Relaxed structures: BiTeSe3

Hydrostatic pressure was applied to BiTeSe3. The atoms and the lattice relaxed at each pressure.

BiTeSe3 (P21/m), unstable to distortion according to a learned potential, relaxed in PBEsol (VASP):
{"group": "P2_1/m", "cell": {"a": 6.939, "b": 4.327, "c": 10.315, "beta": 100.12}, "sites": [["Bi", "2e", 0.2335, 0.75, 0.4838], ["Se", "2e", 0.0355, 0.25, 0.331], ["Se", "2e", 0.2787, 0.25, 0.0213], ["Se", "2e", 0.4332, 0.25, 0.6646], ["Te", "2e", 0.376, 0.75, 0.849]]}

BiTeSe3 (P21/m), unstable to distortion according to a learned potential, relaxed in BEEF-vdW (VASP):
{"group": "P2_1/m", "cell": {"a": 7.204, "b": 4.399, "c": 10.798, "beta": 99.93}, "sites": [["Bi", "2e", 0.2307, 0.75, 0.4852], ["Se", "2e", 0.0373, 0.25, 0.3393], ["Se", "2e", 0.282, 0.25, 0.0216], ["Se", "2e", 0.44, 0.25, 0.6624], ["Te", "2e", 0.3948, 0.75, 0.8487]]}

BiTeSe3 (P21/m), at 0.5 GPa, relaxed in r2SCAN (VASP):
{"group": "P2_1/m", "cell": {"a": 6.955, "b": 4.345, "c": 10.592, "beta": 99.2}, "sites": [["Bi", "2e", 0.2355, 0.75, 0.488], ["Se", "2e", 0.0466, 0.25, 0.3403], ["Se", "2e", 0.281, 0.25, 0.0271], ["Se", "2e", 0.4351, 0.25, 0.6664], ["Te", "2e", 0.3865, 0.75, 0.8503]]}

BiTeSe3 (P21/m), at 0.5 GPa, relaxed in PBEsol (VASP):
{"group": "P2_1/m", "cell": {"a": 6.845, "b": 4.324, "c": 10.232, "beta": 99.84}, "sites": [["Bi", "2e", 0.234, 0.75, 0.4837], ["Se", "2e", 0.039, 0.25, 0.3281], ["Se", "2e", 0.2749, 0.25, 0.0229], ["Se", "2e", 0.4313, 0.25, 0.6657], ["Te", "2e", 0.3727, 0.75, 0.8499]]}

BiTeSe3 (P21/m), at 0.5 GPa, relaxed in BEEF-vdW (VASP):
{"group": "P2_1/m", "cell": {"a": 7.113, "b": 4.389, "c": 10.685, "beta": 99.71}, "sites": [["Bi", "2e", 0.231, 0.75, 0.4839], ["Se", "2e", 0.0389, 0.25, 0.3359], ["Se", "2e", 0.2791, 0.25, 0.0233], ["Se", "2e", 0.438, 0.25, 0.6629], ["Te", "2e", 0.3911, 0.75, 0.849]]}

BiTeSe3 (P21/m), at 1 GPa, relaxed in r2SCAN (VASP):
{"group": "P2_1/m", "cell": {"a": 6.873, "b": 4.34, "c": 10.523, "beta": 99.26}, "sites": [["Bi", "2e", 0.2361, 0.75, 0.4874], ["Se", "2e", 0.0477, 0.25, 0.338], ["Se", "2e", 0.2777, 0.25, 0.0273], ["Se", "2e", 0.4343, 0.25, 0.6672], ["Te", "2e", 0.384, 0.75, 0.8506]]}

BiTeSe3 (P21/m), at 1 GPa, relaxed in PBEsol (VASP):
{"group": "P2_1/m", "cell": {"a": 6.759, "b": 4.321, "c": 10.155, "beta": 99.5}, "sites": [["Bi", "2e", 0.2342, 0.75, 0.4835], ["Se", "2e", 0.0429, 0.25, 0.3253], ["Se", "2e", 0.2714, 0.25, 0.0246], ["Se", "2e", 0.4289, 0.25, 0.6666], ["Te", "2e", 0.3696, 0.75, 0.8509]]}

BiTeSe3 (P21/m), at 1 GPa, relaxed in BEEF-vdW (VASP):
{"group": "P2_1/m", "cell": {"a": 7.03, "b": 4.383, "c": 10.583, "beta": 99.55}, "sites": [["Bi", "2e", 0.2313, 0.75, 0.483], ["Se", "2e", 0.0405, 0.25, 0.3327], ["Se", "2e", 0.2762, 0.25, 0.0245], ["Se", "2e", 0.436, 0.25, 0.6636], ["Te", "2e", 0.3877, 0.75, 0.8495]]}

BiTeSe3 (P21/m), at 1.5 GPa, relaxed in r2SCAN (VASP):
{"group": "P2_1/m", "cell": {"a": 6.794, "b": 4.337, "c": 10.456, "beta": 99.28}, "sites": [["Bi", "2e", 0.2367, 0.75, 0.4871], ["Se", "2e", 0.0493, 0.25, 0.3359], ["Se", "2e", 0.2742, 0.25, 0.0273], ["Se", "2e", 0.4333, 0.25, 0.6681], ["Te", "2e", 0.3816, 0.75, 0.851]]}

BiTeSe3 (P21/m), at 1.5 GPa, relaxed in PBEsol (VASP):
{"group": "P2_1/m", "cell": {"a": 6.669, "b": 4.321, "c": 10.104, "beta": 99.4}, "sites": [["Bi", "2e", 0.2349, 0.75, 0.484], ["Se", "2e", 0.0467, 0.25, 0.3234], ["Se", "2e", 0.267, 0.25, 0.0248], ["Se", "2e", 0.4275, 0.25, 0.6679], ["Te", "2e", 0.3669, 0.75, 0.8517]]}

BiTeSe3 (P21/m), at 1.5 GPa, relaxed in BEEF-vdW (VASP):
{"group": "P2_1/m", "cell": {"a": 6.954, "b": 4.378, "c": 10.483, "beta": 99.42}, "sites": [["Bi", "2e", 0.2313, 0.75, 0.482], ["Se", "2e", 0.0422, 0.25, 0.3296], ["Se", "2e", 0.2733, 0.25, 0.0251], ["Se", "2e", 0.4339, 0.25, 0.664], ["Te", "2e", 0.3846, 0.75, 0.8499]]}

BiTeSe3 (P21/m), at 2 GPa, relaxed in r2SCAN (VASP):
{"group": "P2_1/m", "cell": {"a": 6.719, "b": 4.335, "c": 10.398, "beta": 99.3}, "sites": [["Bi", "2e", 0.2373, 0.75, 0.487], ["Se", "2e", 0.051, 0.25, 0.3341], ["Se", "2e", 0.2708, 0.25, 0.0272], ["Se", "2e", 0.4322, 0.25, 0.6692], ["Te", "2e", 0.3795, 0.75, 0.8514]]}

BiTeSe3 (P21/m), at 2 GPa, relaxed in PBEsol (VASP):
{"group": "P2_1/m", "cell": {"a": 6.579, "b": 4.322, "c": 10.065, "beta": 99.48}, "sites": [["Bi", "2e", 0.236, 0.75, 0.4849], ["Se", "2e", 0.0503, 0.25, 0.3219], ["Se", "2e", 0.2621, 0.25, 0.0239], ["Se", "2e", 0.4272, 0.25, 0.6698], ["Te", "2e", 0.3644, 0.75, 0.8526]]}

BiTeSe3 (P21/m), at 2 GPa, relaxed in BEEF-vdW (VASP):
{"group": "P2_1/m", "cell": {"a": 6.881, "b": 4.374, "c": 10.406, "beta": 99.37}, "sites": [["Bi", "2e", 0.2315, 0.75, 0.4817], ["Se", "2e", 0.0439, 0.25, 0.327], ["Se", "2e", 0.2703, 0.25, 0.0254], ["Se", "2e", 0.4324, 0.25, 0.6646], ["Te", "2e", 0.3818, 0.75, 0.8505]]}
